Relaxed structures: SrCaF4

Biaxial strain was applied to SrCaF4 in the (001) plane. Positive strain is tensile. The atoms and the rest of the lattice relaxed, so that the only stress is the imposed one.

SrCaF4 (P4/mmm), relaxed in HSE06:
{"group": "P4/mmm", "cell": {"a": 3.982, "c": 17.0}, "sites": [["Ca", "1a", 0, 0, 0], ["Ca", "2h", 0.5, 0.5, 0.1584], ["F", "4i", 0, 0.5, 0.0793], ["F", "4i", 0, 0.5, 0.238], ["F", "4i", 0, 0.5, 0.4126], ["Sr", "1d", 0.5, 0.5, 0.5], ["Sr", "2g", 0, 0, 0.3251]]}

SrCaF4 (P4/mmm), relaxed in PBEsol:
{"group": "P4/mmm", "cell": {"a": 3.946, "c": 16.854}, "sites": [["Ca", "1a", 0, 0, 0], ["Ca", "2h", 0.5, 0.5, 0.1582], ["F", "4i", 0, 0.5, 0.0792], ["F", "4i", 0, 0.5, 0.2377], ["F", "4i", 0, 0.5, 0.4125], ["Sr", "1d", 0.5, 0.5, 0.5], ["Sr", "2g", 0, 0, 0.325]]}

SrCaF4 (P4/mmm), relaxed in r2SCAN:
{"group": "P4/mmm", "cell": {"a": 3.963, "c": 16.939}, "sites": [["Ca", "1a", 0, 0, 0], ["Ca", "2h", 0.5, 0.5, 0.1579], ["F", "4i", 0, 0.5, 0.079], ["F", "4i", 0, 0.5, 0.2372], ["F", "4i", 0, 0.5, 0.4123], ["Sr", "1d", 0.5, 0.5, 0.5], ["Sr", "2g", 0, 0, 0.3246]]}

SrCaF4 (P4/mmm), -1% biaxial strain in the (001) plane, relaxed in HSE06:
{"group": "P4/mmm", "cell": {"a": 3.942, "c": 17.104}, "sites": [["Ca", "1a", 0, 0, 0], ["Ca", "2h", 0.5, 0.5, 0.1582], ["F", "4i", 0, 0.5, 0.0791], ["F", "4i", 0, 0.5, 0.2376], ["F", "4i", 0, 0.5, 0.4125], ["Sr", "1d", 0.5, 0.5, 0.5], ["Sr", "2g", 0, 0, 0.3249]]}

SrCaF4 (P4/mmm), -1% biaxial strain in the (001) plane, relaxed in PBEsol:
{"group": "P4/mmm", "cell": {"a": 3.907, "c": 16.964}, "sites": [["Ca", "1a", 0, 0, 0], ["Ca", "2h", 0.5, 0.5, 0.158], ["F", "4i", 0, 0.5, 0.0791], ["F", "4i", 0, 0.5, 0.2373], ["F", "4i", 0, 0.5, 0.4124], ["Sr", "1d", 0.5, 0.5, 0.5], ["Sr", "2g", 0, 0, 0.3248]]}

SrCaF4 (P4/mmm), -1% biaxial strain in the (001) plane, relaxed in r2SCAN:
{"group": "P4/mmm", "cell": {"a": 3.923, "c": 17.051}, "sites": [["Ca", "1a", 0, 0, 0], ["Ca", "2h", 0.5, 0.5, 0.1576], ["F", "4i", 0, 0.5, 0.0789], ["F", "4i", 0, 0.5, 0.2368], ["F", "4i", 0, 0.5, 0.4122], ["Sr", "1d", 0.5, 0.5, 0.5], ["Sr", "2g", 0, 0, 0.3244]]}

SrCaF4 (P4/mmm), -2% biaxial strain in the (001) plane, relaxed in HSE06:
{"group": "P4/mmm", "cell": {"a": 3.902, "c": 17.212}, "sites": [["Ca", "1a", 0, 0, 0], ["Ca", "2h", 0.5, 0.5, 0.1579], ["F", "4i", 0, 0.5, 0.079], ["F", "4i", 0, 0.5, 0.2373], ["F", "4i", 0, 0.5, 0.4124], ["Sr", "1d", 0.5, 0.5, 0.5], ["Sr", "2g", 0, 0, 0.3247]]}

SrCaF4 (P4/mmm), -2% biaxial strain in the (001) plane, relaxed in PBEsol:
{"group": "P4/mmm", "cell": {"a": 3.867, "c": 17.078}, "sites": [["Ca", "1a", 0, 0, 0], ["Ca", "2h", 0.5, 0.5, 0.1578], ["F", "4i", 0, 0.5, 0.0789], ["F", "4i", 0, 0.5, 0.237], ["F", "4i", 0, 0.5, 0.4123], ["Sr", "1d", 0.5, 0.5, 0.5], ["Sr", "2g", 0, 0, 0.3245]]}

SrCaF4 (P4/mmm), -2% biaxial strain in the (001) plane, relaxed in r2SCAN:
{"group": "P4/mmm", "cell": {"a": 3.884, "c": 17.167}, "sites": [["Ca", "1a", 0, 0, 0], ["Ca", "2h", 0.5, 0.5, 0.1574], ["F", "4i", 0, 0.5, 0.0788], ["F", "4i", 0, 0.5, 0.2365], ["F", "4i", 0, 0.5, 0.4121], ["Sr", "1d", 0.5, 0.5, 0.5], ["Sr", "2g", 0, 0, 0.3242]]}

SrCaF4 (P4/mmm), -3% biaxial strain in the (001) plane, relaxed in HSE06:
{"group": "P4/mmm", "cell": {"a": 3.862, "c": 17.324}, "sites": [["Ca", "1a", 0, 0, 0], ["Ca", "2h", 0.5, 0.5, 0.1578], ["F", "4i", 0, 0.5, 0.0789], ["F", "4i", 0, 0.5, 0.237], ["F", "4i", 0, 0.5, 0.4123], ["Sr", "1d", 0.5, 0.5, 0.5], ["Sr", "2g", 0, 0, 0.3245]]}

SrCaF4 (P4/mmm), -3% biaxial strain in the (001) plane, relaxed in PBEsol:
{"group": "P4/mmm", "cell": {"a": 3.828, "c": 17.196}, "sites": [["Ca", "1a", 0, 0, 0], ["Ca", "2h", 0.5, 0.5, 0.1576], ["F", "4i", 0, 0.5, 0.0788], ["F", "4i", 0, 0.5, 0.2367], ["F", "4i", 0, 0.5, 0.4122], ["Sr", "1d", 0.5, 0.5, 0.5], ["Sr", "2g", 0, 0, 0.3244]]}

SrCaF4 (P4/mmm), -3% biaxial strain in the (001) plane, relaxed in r2SCAN:
{"group": "P4/mmm", "cell": {"a": 3.844, "c": 17.287}, "sites": [["Ca", "1a", 0, 0, 0], ["Ca", "2h", 0.5, 0.5, 0.1572], ["F", "4i", 0, 0.5, 0.0787], ["F", "4i", 0, 0.5, 0.2362], ["F", "4i", 0, 0.5, 0.412], ["Sr", "1d", 0.5, 0.5, 0.5], ["Sr", "2g", 0, 0, 0.324]]}

SrCaF4 (P4/mmm), -3% biaxial strain in the (001) plane, other dimensions held, relaxed in HSE06:
{"group": "P4/mmm", "cell": {"a": 3.862, "c": 17.0}, "sites": [["Ca", "1a", 0, 0, 0], ["Ca", "2h", 0.5, 0.5, 0.1578], ["F", "4i", 0, 0.5, 0.0789], ["F", "4i", 0, 0.5, 0.237], ["F", "4i", 0, 0.5, 0.4123], ["Sr", "1d", 0.5, 0.5, 0.5], ["Sr", "2g", 0, 0, 0.3245]]}

SrCaF4 (P4/mmm), -3% biaxial strain in the (001) plane, other dimensions held, relaxed in PBEsol:
{"group": "P4/mmm", "cell": {"a": 3.828, "c": 16.854}, "sites": [["Ca", "1a", 0, 0, 0], ["Ca", "2h", 0.5, 0.5, 0.1576], ["F", "4i", 0, 0.5, 0.0788], ["F", "4i", 0, 0.5, 0.2367], ["F", "4i", 0, 0.5, 0.4122], ["Sr", "1d", 0.5, 0.5, 0.5], ["Sr", "2g", 0, 0, 0.3244]]}

SrCaF4 (P4/mmm), -3% biaxial strain in the (001) plane, other dimensions held, relaxed in r2SCAN:
{"group": "P4/mmm", "cell": {"a": 3.844, "c": 16.94}, "sites": [["Ca", "1a", 0, 0, 0], ["Ca", "2h", 0.5, 0.5, 0.1572], ["F", "4i", 0, 0.5, 0.0787], ["F", "4i", 0, 0.5, 0.2362], ["F", "4i", 0, 0.5, 0.412], ["Sr", "1d", 0.5, 0.5, 0.5], ["Sr", "2g", 0, 0, 0.324]]}
